Relaxed structures from a DFT study of Ce on Pb's site in Pb2ZrTiO6 (R3m)

They can include metastable forms and reference structures, such as a clean host or a free molecule. Learned potentials proposed many of the starting structures, and made any amorphous part.

A periodic cell (CeO78Pb25Ti13Zr13), relaxed in r2SCAN:
130
Lattice="11.4679 -3.3105 4.7477 8.6009 1.6552 -9.4954 2.867 8.2762 9.4954" pbc="T T T"
O 9.88 2.594 -7.581
Ti 8.598 1.665 -6.231
O 12.942 0.758 -5.284
O 10.08 0.974 -5.258
O 7.287 0.71 -5.238
O 8.456 3.26 -5.209
Pb 11.475 3.304 -4.815
Zr 11.489 -0.004 -3.87
Zr 8.592 5.002 -3.87
Zr 17.206 0.013 -3.85
O 15.605 -0.734 -2.861
O 9.789 -0.572 -2.879
O 6.074 1.754 -2.868
O 17.33 1.77 -2.859
O 12.722 4.201 -2.864
O 12.896 -0.994 -2.825
O 18.638 -0.987 -2.826
O 11.497 1.745 -2.849
O 9.947 3.853 -2.848
O 7.057 4.177 -2.841
Ce 8.621 1.686 -2.532
Pb 14.352 1.68 -2.415
Pb 11.478 6.665 -2.425
Ti 14.329 -1.646 -1.482
Ti 5.77 3.306 -1.513
Ti 11.426 3.303 -1.516
Ti 17.201 3.33 -1.499
O 8.481 0.051 -0.559
O 4.392 2.337 -0.575
O 15.822 2.386 -0.563
O 12.941 2.57 -0.551
O 11.296 4.976 -0.57
O 17.085 4.981 -0.554
O 12.954 7.345 -0.556
O 2.712 -0.002 -0.532
O 14.224 0.005 -0.548
O 10.073 2.355 -0.539
O 7.264 2.596 -0.543
O 18.688 2.577 -0.55
O 10.098 7.594 -0.549
Pb 17.199 0.021 -0.058
Pb 5.719 0.028 -0.026
Pb 11.47 0.032 -0.031
Pb 8.587 4.976 -0.026
Pb 14.318 4.966 -0.029
Zr 2.868 1.671 0.884
Zr 8.596 1.666 0.869
Zr 14.336 1.662 0.885
Zr 11.459 6.62 0.885
Zr 17.186 6.643 0.892
O 11.616 -1.549 1.906
O 15.798 0.638 1.876
O 4.305 0.67 1.897
O 10.065 0.679 1.911
O 7.005 0.897 1.898
O 12.772 0.893 1.911
O 3.02 3.425 1.886
O 8.738 3.429 1.9
O 14.493 3.411 1.895
O 20.212 3.421 1.911
O 12.906 5.613 1.884
O 18.643 5.641 1.885
O 7.178 5.653 1.914
O 9.879 5.887 1.903
O 15.601 5.884 1.899
O 11.625 8.377 1.895
Pb 8.585 -1.637 2.324
Pb 14.285 -1.6 2.319
Pb 5.737 3.32 2.314
Pb 11.446 3.309 2.315
Pb 17.185 3.327 2.333
Pb 8.582 8.264 2.316
Pb 14.335 8.285 2.312
Ti 5.739 0.013 3.259
Ti 11.449 0.02 3.263
Ti 8.59 4.968 3.259
Ti 14.329 4.969 3.256
Ti 20.065 4.979 3.26
O 10.095 -0.918 4.208
O 7.221 -0.706 4.203
O 12.97 -0.7 4.202
O 5.609 1.673 4.191
O 11.361 1.662 4.213
O 17.11 1.664 4.193
O 7.236 4.041 4.215
O 12.974 4.024 4.197
O 18.696 4.07 4.208
O 10.1 4.25 4.197
O 4.367 4.266 4.195
O 15.834 4.258 4.192
O 8.495 6.635 4.209
O 14.172 6.625 4.209
O 19.935 6.643 4.196
Pb 11.471 -3.307 4.734
Pb 8.594 1.683 4.718
Pb 14.317 1.67 4.71
Pb 5.703 6.623 4.722
Pb 11.455 6.639 4.682
Pb 17.24 6.612 4.723
Zr 5.711 3.318 5.636
Zr 11.461 3.344 5.638
Zr 17.195 3.313 5.635
Zr 8.581 8.273 5.629
O 7.177 2.334 6.641
O 12.9 2.309 6.647
O 9.891 2.562 6.646
O 15.607 2.575 6.642
O 5.861 5.07 6.642
O 11.65 5.102 6.63
O 17.368 5.076 6.643
O 4.301 7.287 6.635
O 10.063 7.342 6.654
O 7.016 7.535 6.668
Pb 11.484 0.05 7.049
Pb 8.553 4.975 7.078
Pb 14.325 4.954 7.068
Ti 14.331 1.668 8.003
Ti 5.719 6.646 8.008
Ti 11.447 6.673 7.984
O 14.207 3.323 8.941
O 10.094 5.721 8.948
O 7.209 5.902 8.945
O 12.988 5.954 8.918
O 12.981 0.693 8.952
O 15.856 5.679 8.958
O 18.722 5.94 8.959
Pb 11.441 3.367 9.469
Zr 14.319 4.998 10.375
O 12.734 4.234 11.375
O 8.715 6.722 11.412

A periodic cell (CeO78Pb25Ti13Zr13, charge +1, atomic moments summing to 1 μB), relaxed in r2SCAN:
130
Lattice="11.4679 -3.3105 4.7477 8.6009 1.6552 -9.4954 2.867 8.2762 9.4954" pbc="T T T"
O 9.882 2.572 -7.593
Ti 8.598 1.658 -6.24
O 7.268 0.715 -5.263
O 12.946 0.753 -5.293
O 10.078 0.964 -5.269
O 8.457 3.268 -5.243
Pb 11.467 3.28 -4.798
Zr 11.491 -0.015 -3.866
Zr 17.208 0.009 -3.854
Zr 8.601 4.99 -3.864
O 15.606 -0.746 -2.867
O 9.793 -0.584 -2.885
O 6.073 1.739 -2.879
O 11.527 1.738 -2.86
O 17.306 1.766 -2.861
O 9.941 3.827 -2.868
O 7.045 4.182 -2.861
O 12.703 4.194 -2.873
O 12.905 -1.006 -2.836
O 18.645 -0.99 -2.844
Ce 8.619 1.653 -2.517
Pb 14.369 1.638 -2.425
Pb 11.492 6.673 -2.43
Ti 14.331 -1.657 -1.48
Ti 5.75 3.311 -1.496
Ti 11.465 3.301 -1.489
Ti 17.2 3.318 -1.489
O 8.473 0.046 -0.601
O 14.224 0 -0.559
O 4.391 2.351 -0.579
O 10.063 2.353 -0.593
O 15.812 2.398 -0.563
O 7.273 2.58 -0.601
O 18.678 2.568 -0.558
O 11.312 4.955 -0.573
O 17.099 4.973 -0.557
O 12.943 7.345 -0.567
O 10.092 7.567 -0.556
O 2.727 -0.006 -0.543
O 12.926 2.563 -0.545
Pb 17.23 -0.002 -0.054
Pb 5.725 0.012 -0.036
Pb 11.475 0.024 -0.038
Pb 8.602 4.962 -0.037
Pb 14.336 4.955 -0.024
Zr 14.353 1.645 0.895
Zr 2.868 1.662 0.889
Zr 8.6 1.658 0.879
Zr 11.463 6.615 0.889
Zr 17.192 6.634 0.893
O 11.598 -1.556 1.897
O 15.809 0.616 1.873
O 4.315 0.675 1.89
O 10.07 0.681 1.88
O 7.012 0.886 1.874
O 12.776 0.876 1.896
O 2.996 3.422 1.879
O 8.716 3.419 1.877
O 14.475 3.399 1.89
O 20.191 3.412 1.903
O 7.187 5.65 1.898
O 12.918 5.618 1.877
O 18.649 5.638 1.885
O 9.881 5.863 1.891
O 15.612 5.858 1.892
O 11.617 8.372 1.888
Pb 8.595 -1.642 2.323
Pb 14.278 -1.631 2.315
Pb 5.744 3.315 2.32
Pb 11.474 3.308 2.319
Pb 17.218 3.336 2.316
Pb 8.589 8.261 2.31
Pb 14.34 8.281 2.311
Ti 5.735 0.004 3.258
Ti 11.461 0.012 3.261
Ti 8.597 4.965 3.259
Ti 14.334 4.963 3.261
Ti 20.074 4.974 3.262
O 10.089 -0.912 4.194
O 7.217 -0.727 4.187
O 12.964 -0.723 4.187
O 17.116 1.643 4.19
O 5.622 1.663 4.186
O 11.366 1.658 4.2
O 12.962 4.034 4.189
O 7.218 4.05 4.198
O 18.686 4.066 4.196
O 10.085 4.229 4.187
O 15.822 4.237 4.19
O 4.355 4.25 4.188
O 8.5 6.623 4.196
O 14.192 6.62 4.195
O 19.95 6.633 4.188
Pb 8.597 1.675 4.717
Pb 14.316 1.669 4.717
Pb 5.714 6.615 4.719
Pb 11.456 6.642 4.688
Pb 17.234 6.614 4.72
Zr 5.712 3.304 5.641
Zr 11.463 3.334 5.641
Zr 17.205 3.311 5.635
Zr 8.579 8.265 5.633
O 7.183 2.349 6.641
O 12.909 2.324 6.639
O 9.889 2.552 6.64
O 15.607 2.569 6.635
O 5.848 5.064 6.633
O 11.631 5.108 6.619
O 17.352 5.067 6.64
O 4.3 7.284 6.636
O 10.061 7.328 6.634
O 7.009 7.522 6.656
Pb 11.486 0.026 7.053
Pb 14.349 4.928 7.059
Pb 8.549 4.962 7.067
Ti 14.338 1.656 8.008
Ti 5.722 6.633 8.012
Ti 11.453 6.636 7.997
O 12.963 0.714 8.941
O 14.219 3.316 8.933
O 10.09 5.729 8.942
O 15.841 5.688 8.949
O 7.204 5.885 8.942
O 12.966 5.932 8.917
O 18.711 5.915 8.948
Pb 11.45 3.333 9.472
Zr 14.323 4.985 10.376
O 12.743 4.206 11.373
O 8.705 6.72 11.397
Pb 14.335 4.965 14.221

A periodic cell (CeO36Pb11Ti6Zr6, charge +2), relaxed in r2SCAN:
60
Lattice="5.7339 -6.621 -4.7477 -2.867 8.2762 -4.7477 5.7339 6.621 4.7477" pbc="T T T"
O 4.104 2.58 -7.607
Ti 2.865 1.644 -6.255
O 5.574 -1.705 -5.253
O 4.344 0.972 -5.289
O 2.645 3.289 -5.294
O 4.388 5.626 -5.258
O 7.219 5.913 -5.285
O 1.486 5.986 -5.315
Pb 5.726 3.286 -4.837
Zr 5.735 0.006 -3.884
Zr 2.848 4.964 -3.864
Zr 8.575 4.931 -3.849
O 3.072 -3.134 -2.875
O 3.984 -0.398 -2.861
O 0.485 1.727 -2.895
O 5.94 1.749 -2.883
O 1.229 4.287 -2.864
O 6.908 4.252 -2.861
O 8.723 6.687 -2.851
O 1.424 8.898 -2.86
O 7.113 -1.007 -2.803
O 4.075 3.657 -2.848
O 3.049 6.693 -2.819
O 7.12 8.907 -2.847
O 4.15 9.216 -2.832
Pb 8.525 1.585 -2.477
Pb 0.04 6.643 -2.486
Pb 5.781 6.714 -2.512
Pb 5.753 -3.352 -2.44
Ce 2.794 1.601 -2.378
Ti 2.829 -1.686 -1.507
Ti 8.586 -1.661 -1.475
Ti -0.051 3.338 -1.525
Ti 5.716 3.288 -1.512
Ti 2.88 8.272 -1.489
O 1.609 2.606 -0.67
O 2.633 0.081 -0.629
O 4.317 2.227 -0.646
O 10.164 2.305 -0.568
O 2.681 9.94 -0.56
O 8.431 -0.018 -0.513
O 7.181 2.599 -0.54
O 5.503 4.91 -0.541
O 1.499 7.321 -0.548
O 7.266 7.278 -0.541
O 4.367 7.628 -0.498
O 4.378 12.315 -0.534
Pb 5.77 -0.002 -0.065
Pb 2.829 4.956 -0.074
Pb 8.548 5.048 -0.099
Pb 5.759 9.911 -0.101
Zr 2.857 1.642 0.913
Zr 8.596 1.695 0.871
Zr 5.693 6.575 0.851
O 3.02 3.417 1.87
O 7.163 5.646 1.878
O 4.118 5.926 1.931
O 4.287 10.484 1.899
Pb 5.691 3.279 2.308
Pb 5.675 6.582 4.67

A periodic cell (CeO78Pb25Ti13Zr13, charge +2), relaxed in r2SCAN:
130
Lattice="11.4679 -3.3105 4.7477 8.6009 1.6552 -9.4954 2.867 8.2762 9.4954" pbc="T T T"
O 9.87 2.603 -7.613
Ti 8.598 1.674 -6.26
O 7.274 0.701 -5.302
O 12.95 0.751 -5.29
O 10.103 1.015 -5.301
O 8.412 3.305 -5.306
Pb 11.477 3.251 -4.843
Zr 11.475 0.011 -3.874
Zr 17.203 0.023 -3.865
Zr 8.595 4.968 -3.868
O 18.628 -1.005 -2.866
O 15.588 -0.713 -2.867
O 9.732 -0.388 -2.851
O 6.234 1.729 -2.865
O 11.65 1.765 -2.882
O 17.336 1.775 -2.852
O 9.827 3.67 -2.855
O 6.997 4.239 -2.885
O 12.644 4.265 -2.862
O 12.875 -0.99 -2.834
Pb 14.349 1.596 -2.45
Pb 11.498 6.701 -2.456
Ce 8.581 1.65 -2.345
Ti 14.337 -1.656 -1.478
Ti 11.49 3.306 -1.507
Ti 17.193 3.321 -1.482
Ti 5.721 3.352 -1.513
O 14.198 0.015 -0.564
O 8.385 0.11 -0.632
O 4.446 2.332 -0.565
O 10.057 2.256 -0.637
O 7.355 2.626 -0.644
O 11.246 4.933 -0.575
O 17.074 4.985 -0.554
O 12.95 7.33 -0.578
O 15.843 -2.323 -0.522
O 2.71 -0.001 -0.541
O 15.83 2.385 -0.546
O 12.915 2.592 -0.527
O 18.69 2.607 -0.546
O 10.088 7.59 -0.549
Pb 11.498 0.02 -0.053
Pb 17.251 0.022 -0.091
Pb 5.706 0.007 -0.047
Pb 8.602 5.012 -0.046
Pb 14.352 4.955 -0.015
Zr 14.358 1.644 0.902
Zr 2.872 1.683 0.879
Zr 8.6 1.675 0.94
Zr 11.468 6.623 0.877
Zr 17.19 6.645 0.892
O 11.63 -1.552 1.908
O 15.801 0.565 1.881
O 4.286 0.655 1.899
O 10.057 0.668 1.889
O 6.99 0.929 1.883
O 12.77 0.9 1.904
O 3.016 3.433 1.892
O 8.744 3.44 1.886
O 14.484 3.396 1.899
O 20.219 3.393 1.902
O 12.903 5.603 1.882
O 18.631 5.606 1.876
O 7.171 5.65 1.921
O 9.872 5.912 1.899
O 15.608 5.87 1.899
O 11.637 8.378 1.877
Pb 8.588 -1.651 2.317
Pb 14.228 -1.642 2.294
Pb 11.509 3.335 2.316
Pb 5.72 3.351 2.319
Pb 17.229 3.384 2.301
Pb 8.622 8.277 2.298
Pb 14.328 8.312 2.292
Ti 5.728 0.016 3.26
Ti 11.457 0.035 3.271
Ti 8.592 4.981 3.267
Ti 14.339 4.981 3.275
Ti 20.076 4.983 3.26
O 10.097 -0.908 4.202
O 7.22 -0.69 4.194
O 12.977 -0.691 4.189
O 17.11 1.63 4.212
O 5.572 1.676 4.202
O 11.352 1.674 4.218
O 7.233 4.044 4.213
O 12.975 4.024 4.196
O 18.695 4.057 4.199
O 4.369 4.297 4.193
O 10.107 4.281 4.197
O 15.826 4.256 4.201
O 8.5 6.638 4.211
O 14.166 6.626 4.222
O 19.923 6.644 4.179
Pb 11.402 6.667 4.647
Pb 11.472 -3.293 4.702
Pb 8.601 1.693 4.731
Pb 14.298 1.703 4.715
Pb 5.706 6.623 4.712
Pb 17.215 6.636 4.717
Zr 5.698 3.307 5.643
Zr 17.21 3.327 5.642
Zr 11.459 3.362 5.648
Zr 8.582 8.275 5.626
O 12.9 2.332 6.644
O 7.167 2.351 6.649
O 9.878 2.595 6.642
O 15.601 2.596 6.639
O 5.875 5.075 6.629
O 17.338 5.084 6.647
O 11.683 5.157 6.624
O 4.293 7.292 6.627
O 10.049 7.309 6.617
O 7.018 7.556 6.666
Pb 11.474 0.03 7.035
Pb 8.504 4.946 7.042
Pb 14.39 4.921 7.044
Ti 14.325 1.663 8.015
Ti 5.724 6.646 8.006
Ti 11.435 6.614 7.981
O 14.193 3.332 8.936
O 12.965 6.014 8.922
O 12.976 0.713 8.968
O 10.107 5.745 8.955
O 15.846 5.693 8.956
O 7.203 5.905 8.95
Pb 11.442 3.294 9.465
Zr 14.306 4.997 10.366
O 12.727 4.225 11.371
O 8.732 6.725 11.409

A periodic cell (CeO36Pb11Ti6Zr6, charge +2), relaxed in r2SCAN:
60
Lattice="5.7339 -6.621 -4.7477 -2.867 8.2762 -4.7477 5.7339 6.621 4.7477" pbc="T T T"
O 4.169 2.5 -7.526
Ti 2.868 1.648 -6.236
O 5.603 -1.652 -5.304
O 2.662 3.336 -5.305
O 4.358 5.694 -5.274
O 7.2 5.824 -5.301
O 1.457 5.897 -5.306
O 4.081 0.909 -5.028
Pb 3.01 -1.536 -4.88
Pb 5.772 3.277 -4.853
Zr 5.887 -0.073 -3.932
Zr 2.899 4.943 -3.885
Zr 8.595 4.98 -3.866
O 2.986 -3.132 -2.876
O 1.662 -0.676 -2.87
O 5.592 1.673 -2.853
O 6.978 4.065 -2.901
O 1.209 4.259 -2.889
O 7.17 8.997 -2.895
O 1.54 9.086 -2.906
O 7.267 -0.954 -2.824
O 4.231 -0.657 -2.812
O 4.165 3.803 -2.827
O 2.795 6.693 -2.83
O 8.584 6.7 -2.786
O 4.262 9.025 -2.828
Pb 0.198 6.495 -2.573
Pb 8.776 1.731 -2.492
Pb 5.778 6.875 -2.522
Pb 5.697 -3.351 -2.411
Ce 3.305 1.428 -2.44
Ti 2.833 -1.706 -1.51
Ti 8.599 -1.623 -1.485
Ti 0.077 3.262 -1.531
Ti 5.8 3.342 -1.524
Ti 2.886 8.293 -1.498
O 1.552 2.53 -0.654
O 2.904 0.077 -0.625
O 4.308 2.343 -0.636
O 10.115 2.382 -0.562
O 7.175 2.478 -0.587
O 1.368 7.503 -0.576
O 7.072 7.467 -0.606
O 2.775 9.953 -0.578
O 8.608 -0.039 -0.496
O 5.614 4.888 -0.492
O 4.246 7.478 -0.504
O 4.351 12.442 -0.492
Pb 5.743 -0.022 -0.051
Pb 11.344 -0.016 -0.069
Pb 3.051 4.918 -0.077
Pb 5.757 9.914 -0.089
Zr 8.574 1.728 0.846
Zr 2.815 1.617 0.884
Zr 5.784 6.618 0.871
O 3.048 3.4 1.844
O 4.256 5.81 1.94
O 5.822 8.415 1.853
O 4.245 10.59 1.923
Pb 5.53 3.244 2.271

A periodic cell (CeO36Pb11Ti6Zr6), relaxed in r2SCAN:
60
Lattice="5.7339 -6.621 -4.7477 -2.867 8.2762 -4.7477 5.7339 6.621 4.7477" pbc="T T T"
O 4.206 2.41 -7.609
Ti 2.868 1.653 -6.278
O 5.767 -1.657 -5.324
O 4.265 0.799 -5.295
O 2.858 3.286 -5.287
O 4.325 5.728 -5.294
O 1.426 5.794 -5.329
O 7.172 5.781 -5.31
Pb 5.733 3.335 -4.807
Zr 5.748 -0.026 -3.902
Zr 8.606 4.945 -3.887
Zr 2.865 5.007 -3.885
O 4.152 -0.775 -2.888
O 0.183 1.749 -2.903
O 5.562 1.73 -2.889
O 1.409 4.028 -2.871
O 4.305 4.005 -2.866
O 7.083 4.032 -2.891
O 8.572 6.704 -2.876
O 1.505 9.019 -2.867
O 4.219 9.082 -2.873
O 7.219 9.05 -2.852
O 7.225 -0.88 -2.824
O 2.896 6.716 -2.829
Ce 2.854 1.67 -2.496
Pb 5.795 -3.34 -2.42
Pb 8.588 1.683 -2.413
Pb 0.011 6.67 -2.43
Pb 5.758 6.678 -2.443
Ti 0.044 3.291 -1.558
Ti 5.669 3.293 -1.561
Ti 8.61 -1.656 -1.501
Ti 2.872 -1.635 -1.537
Ti 2.869 8.287 -1.52
O 2.846 0.049 -0.605
O 7.127 2.39 -0.61
O 10.048 2.422 -0.612
O 1.465 2.48 -0.558
O 5.708 4.965 -0.573
O 7.193 7.43 -0.551
O 2.861 9.967 -0.603
O 4.281 12.446 -0.59
O 8.58 -0.026 -0.528
O 4.28 2.45 -0.541
O 1.434 7.477 -0.532
O 4.325 7.505 -0.546
Pb 5.788 0.084 -0.062
Pb 8.59 5.016 -0.089
Pb 5.74 9.938 -0.079
Pb 2.846 4.946 -0.042
Zr 2.868 1.649 0.844
Zr 8.613 1.696 0.845
Zr 5.707 6.598 0.845
O 8.568 3.457 1.837
O 4.399 10.673 1.847
O 2.849 3.411 1.872
O 4.217 5.767 1.919
O 7.314 5.881 1.859
Pb 5.737 3.291 2.319
Pb 5.714 6.592 4.684

A periodic cell (CeO36Pb11Ti6Zr6, charge +2), relaxed in HSE06:
60
Lattice="5.7339 -6.621 -4.7477 -2.867 8.2762 -4.7477 5.7339 6.621 4.7477" pbc="T T T"
O 4.146 2.538 -7.623
Ti 2.871 1.646 -6.245
O 1.499 5.971 -5.352
O 5.599 -1.698 -5.272
O 4.32 0.948 -5.311
O 2.699 3.296 -5.317
O 7.231 5.888 -5.312
O 4.403 5.663 -5.247
Pb 2.907 -1.567 -4.818
Pb 5.685 3.287 -4.808
Zr 5.791 -0.002 -3.878
Zr 8.58 4.93 -3.85
Zr 2.816 4.994 -3.868
O 3.105 -3.151 -2.889
O 4.003 -0.447 -2.919
O 0.489 1.74 -2.908
O 5.684 1.741 -2.871
O 4.032 3.709 -2.85
O 6.927 4.165 -2.884
O 1.19 4.318 -2.889
O 8.717 6.667 -2.859
O 1.461 8.949 -2.88
O 7.166 8.931 -2.876
O 7.146 -0.97 -2.784
O 3.013 6.7 -2.827
O 4.213 9.155 -2.849
Pb 0.01 6.641 -2.461
Pb 5.731 6.765 -2.465
Pb 5.738 -3.344 -2.414
Pb 8.677 1.611 -2.432
Ce 3.06 1.631 -2.328
Ti 2.826 -1.687 -1.515
Ti 0.048 3.323 -1.506
Ti 5.8 3.322 -1.502
Ti 2.877 8.298 -1.466
Ti 8.585 -1.648 -1.448
O 2.727 0.104 -0.678
O 1.616 2.62 -0.669
O 4.317 2.296 -0.627
O 10.167 2.314 -0.624
O 7.186 2.565 -0.564
O 5.538 4.912 -0.567
O 7.255 7.305 -0.576
O 2.743 9.945 -0.587
O 8.511 -0.028 -0.512
O 1.478 7.403 -0.53
O 4.349 7.595 -0.513
O 4.399 12.359 -0.53
Pb 5.779 0.003 -0.004
Pb 11.415 -0.04 -0.045
Pb 2.937 4.985 -0.024
Pb 5.737 9.912 -0.043
Zr 2.856 1.656 0.919
Zr 8.618 1.692 0.886
Zr 5.773 6.616 0.881
O 3.025 3.428 1.866
O 7.169 5.581 1.864
O 4.167 5.934 1.911
O 4.278 10.48 1.865
Pb 5.657 3.329 2.315

A periodic cell (CeO36Pb11Ti6Zr6, charge +1, net moment 1 μB), relaxed in HSE06 with forces of up to 0.20 eV/Å left:
60
Lattice="5.7339 -6.621 -4.7477 -2.867 8.2762 -4.7477 5.7339 6.621 4.7477" pbc="T T T"
O 4.17 2.504 -7.613
Ti 2.877 1.65 -6.239
O 5.649 -1.681 -5.299
O 4.309 0.908 -5.287
O 2.768 3.278 -5.277
O 4.373 5.697 -5.281
O 7.204 5.846 -5.315
O 1.479 5.888 -5.34
Pb 2.895 -1.611 -4.767
Pb 5.719 3.318 -4.769
Zr 5.78 -0.007 -3.868
Zr 8.588 4.948 -3.851
Zr 2.858 4.996 -3.862
O 3.007 -3.165 -2.899
O 4.092 -0.61 -2.906
O 0.299 1.746 -2.914
O 5.733 1.742 -2.879
O 4.203 3.855 -2.88
O 1.3 4.184 -2.869
O 6.993 4.152 -2.884
O 8.671 6.698 -2.861
O 1.476 8.977 -2.88
O 7.185 8.981 -2.856
O 4.199 9.133 -2.865
O 7.184 -0.966 -2.817
O 2.97 6.718 -2.843
Ce 2.896 1.629 -2.497
Pb 5.75 -3.331 -2.397
Pb 8.62 1.664 -2.402
Pb 0.033 6.657 -2.43
Pb 5.757 6.702 -2.43
Ti 2.842 -1.653 -1.484
Ti 8.596 -1.646 -1.464
Ti 0.027 3.317 -1.489
Ti 5.733 3.298 -1.488
Ti 2.88 8.289 -1.478
O 2.783 0.032 -0.602
O 4.317 2.388 -0.6
O 10.102 2.374 -0.604
O 7.171 2.516 -0.581
O 1.507 2.552 -0.613
O 5.614 4.947 -0.575
O 1.467 7.411 -0.562
O 2.795 9.944 -0.586
O 4.35 12.381 -0.555
O 8.541 -0.021 -0.534
O 7.245 7.368 -0.538
O 4.344 7.555 -0.544
Pb 5.747 0.027 -0.009
Pb 11.45 -0.014 -0.011
Pb 2.9 4.941 -0.001
Pb 5.73 9.931 -0.021
Zr 2.864 1.647 0.871
Zr 8.608 1.682 0.889
Zr 5.727 6.603 0.875
O 2.974 3.41 1.86
O 7.223 5.716 1.878
O 4.175 5.849 1.903
O 4.32 10.563 1.863
Pb 5.678 3.307 2.34

A periodic cell (CeO36Pb11Ti6Zr6, net moment 2 μB), relaxed in HSE06:
60
Lattice="5.7339 -6.621 -4.7477 -2.867 8.2762 -4.7477 5.7339 6.621 4.7477" pbc="T T T"
O 4.164 2.481 -7.593
Ti 2.912 1.652 -6.248
O 1.49 5.841 -5.35
O 5.658 -1.662 -5.322
O 4.291 0.886 -5.267
O 2.784 3.26 -5.264
O 4.386 5.677 -5.278
O 7.217 5.83 -5.326
Pb 2.914 -1.65 -4.789
Pb 5.768 3.328 -4.797
Zr 5.778 -0.041 -3.878
Zr 2.869 4.995 -3.882
Zr 8.61 4.955 -3.878
O 4.117 -0.67 -2.894
O 5.659 1.727 -2.876
O 0.277 1.754 -2.897
O 4.246 3.905 -2.856
O 1.336 4.148 -2.857
O 7.042 4.114 -2.91
O 8.663 6.692 -2.864
O 1.492 8.978 -2.859
O 7.196 8.98 -2.874
O 4.2 9.11 -2.873
O 7.196 -0.974 -2.813
O 2.929 6.704 -2.839
Ce 2.991 1.654 -2.485
Pb 5.729 -3.34 -2.4
Pb 8.63 1.733 -2.389
Pb 0.056 6.605 -2.412
Pb 5.795 6.685 -2.399
Ti 5.66 3.265 -1.553
Ti 8.598 -1.653 -1.47
Ti 2.845 -1.628 -1.503
Ti 0.092 3.267 -1.533
Ti 2.877 8.282 -1.485
O 2.838 -0.005 -0.55
O 10.101 2.364 -0.619
O 7.209 2.463 -0.612
O 5.627 4.97 -0.572
O 7.231 7.376 -0.553
O 2.795 9.939 -0.6
O 4.365 12.357 -0.58
O 8.579 -0.053 -0.538
O 4.34 2.398 -0.497
O 1.493 2.527 -0.55
O 1.463 7.428 -0.545
O 4.343 7.552 -0.545
Pb 5.744 0.045 0.015
Pb 11.407 -0.001 -0.001
Pb 2.961 4.957 0.029
Pb 5.734 9.935 -0.045
Zr 2.863 1.634 0.852
Zr 8.591 1.682 0.863
Zr 5.759 6.598 0.865
O 8.745 3.436 1.826
O 4.341 10.582 1.837
O 2.992 3.394 1.878
O 4.207 5.808 1.891
O 7.269 5.755 1.893
Pb 5.633 3.292 2.319

A periodic cell (CeO36Pb11Ti6Zr6, net moment 2 μB), relaxed in HSE06:
60
Lattice="5.7339 -6.621 -4.7477 -2.867 8.2762 -4.7477 5.7339 6.621 4.7477" pbc="T T T"
O 4.171 2.526 -7.596
Ti 2.907 1.623 -6.244
O 1.501 5.897 -5.359
O 5.604 -1.726 -5.271
O 4.276 0.9 -5.251
O 2.712 3.247 -5.271
O 4.391 5.649 -5.293
O 7.217 5.931 -5.29
Pb 2.916 -1.594 -4.775
Pb 5.848 3.258 -4.794
Zr 5.799 -0.024 -3.861
Zr 2.891 4.946 -3.881
Zr 8.61 4.932 -3.846
O 3.044 -3.162 -2.907
O 4.065 -0.601 -2.898
O 0.361 1.745 -2.923
O 5.726 1.731 -2.862
O 1.272 4.223 -2.866
O 6.973 4.178 -2.872
O 2.967 6.671 -2.891
O 8.669 6.717 -2.86
O 1.461 8.957 -2.89
O 7.173 8.954 -2.868
O 4.201 9.215 -2.908
O 7.166 -1.018 -2.803
O 4.177 3.826 -2.829
Ce 2.954 1.604 -2.511
Pb 5.763 -3.337 -2.399
Pb 8.645 1.664 -2.424
Pb 0.154 6.638 -2.414
Pb 5.805 6.693 -2.42
Pb 2.831 11.527 -2.387
Ti 2.857 -1.657 -1.487
Ti 8.608 -1.652 -1.458
Ti 0.054 3.309 -1.5
Ti 5.739 3.292 -1.492
Ti 2.931 8.268 -1.548
O 2.781 0.031 -0.603
O 10.131 2.318 -0.642
O 4.344 2.358 -0.582
O 7.204 2.54 -0.605
O 1.537 2.568 -0.619
O 5.588 4.925 -0.554
O 7.258 7.32 -0.552
O 8.497 -0.025 -0.544
O 1.373 7.354 -0.523
O 4.421 7.559 -0.528
O 2.681 10.055 -0.546
O 4.379 12.375 -0.541
Pb 5.772 0.013 -0.029
Pb 2.945 4.951 -0.009
Pb 5.748 9.898 -0.033
Pb 2.85 14.843 -0.014
Zr 2.865 1.644 0.865
Zr 8.635 1.693 0.865
Zr 5.743 6.595 0.877
O 3.021 3.404 1.861
O 7.228 5.697 1.889
O 4.152 5.892 1.899
O 4.307 10.515 1.871

A periodic cell (CeO36Pb11Ti6Zr6, charge +1, net moment 1 μB), relaxed in DD-RSH-CAM:
60
Lattice="5.7339 -6.621 -4.7477 -2.867 8.2762 -4.7477 5.7339 6.621 4.7477" pbc="T T T"
O 4.195 2.443 -7.632
Pb 2.882 4.932 -7.101
Ti 2.881 1.651 -6.253
O 5.713 -1.674 -5.32
O 4.282 0.859 -5.309
O 2.832 3.281 -5.309
O 4.336 5.747 -5.299
O 1.444 5.841 -5.348
O 7.172 5.795 -5.328
Pb 2.899 -1.595 -4.74
Pb 5.703 3.316 -4.735
Pb 8.575 8.261 -4.741
Zr 5.79 -0.006 -3.863
Zr 2.856 4.995 -3.853
Zr 8.586 4.946 -3.846
O 4.127 -0.658 -2.909
O 0.191 1.743 -2.905
O 5.639 1.738 -2.88
O 4.248 3.922 -2.879
O 1.356 4.08 -2.875
O 7.029 4.08 -2.891
O 8.598 6.706 -2.879
O 1.512 9.035 -2.886
O 7.222 9.034 -2.869
O 4.223 9.072 -2.874
O 7.231 -0.91 -2.83
O 2.889 6.719 -2.848
Ce 2.914 1.603 -2.486
Pb 8.632 1.671 -2.355
Pb 0.025 6.674 -2.383
Pb 5.767 6.711 -2.383
Pb 2.793 11.577 -2.368
Ti 2.841 -1.659 -1.486
Ti 8.595 -1.647 -1.469
Ti 0.034 3.314 -1.491
Ti 5.728 3.298 -1.488
Ti 2.877 8.286 -1.482
O 2.855 0.033 -0.619
O 8.597 -0.018 -0.555
O 4.292 2.438 -0.602
O 10.076 2.428 -0.61
O 1.489 2.5 -0.63
O 7.153 2.47 -0.601
O 5.672 4.944 -0.587
O 7.216 7.427 -0.561
O 1.437 7.462 -0.571
O 4.315 7.507 -0.561
O 2.848 9.943 -0.6
O 4.316 12.431 -0.58
Pb 5.749 0.031 0.023
Pb 2.904 4.927 0.028
Pb 5.73 9.921 0.021
Zr 2.863 1.643 0.874
Zr 8.602 1.684 0.898
Zr 5.726 6.605 0.878
O 8.666 3.468 1.841
O 2.905 3.404 1.854
O 4.211 5.768 1.891
O 7.287 5.824 1.87
O 4.362 10.636 1.857
